Orthorhombic YGa2N3 from first principles

YGa2N3 was derived from YSc2N3 (Immm; itself made from ScN by substitution) by replacing Sc by Ga.

VASP relaxed the cell in PBE, with PBE PAW potentials (N, Ga_d, Y_sv), a 520 eV cutoff, Gaussian smearing of 0.02 eV. A copy was also relaxed with the machine-learned potential MACE-MPA-0.

Computing times, on virtual CPUs of a shared server
Method | k-points | One run
PBE (VASP) | 7×7×7 | 4.8 min on 1 CPU
MACE-MPA-0 | n/a | under 1 s on 1 CPU
One run is the wall time to compute the 6-atom cell from scratch, at fixed geometry with those k-points, plus any analysis of its bands, orbitals and charges, which differs between methods.

A machine-learned potential finds that this structure, once disturbed, distorts and gains at least 233 meV per atom.

The crystal is orthorhombic (Immm). Its primitive cell in POSCAR format:
YGa2N3
1.0
-3.1504 0 0
0 4.7205 0
1.5752 -2.3603 -4.6801
N Ga Y
3 2 1
Direct
0.6854 0.1854 0.3707
0 0.5 0
0.3146 0.8146 0.6293
0.6701 0.6701 0.3402
0.3299 0.3299 0.6598
0 0 0

Y has 6 N at 2.34 to 2.36 Å; Ga has 6 N at 2.08 to 2.36 Å.

At 0 K, MACE-MPA-0 finds it unstable, with imaginary vibration at the zone centre (down to 259i cm⁻¹).

Method | Band gap (eV) | Formation energy (eV/atom) | Volume per atom (Å³) | Harmonic-mean electron mass (m_e)
PBE | 0.78 | −0.487 | 11.60 | 0.105
MACE-MPA-0 | n/a | −0.521 | 11.60 | n/a

In PBE the gap is direct; the valence edge is mainly N p; the conduction edge is mainly Ga s and N s.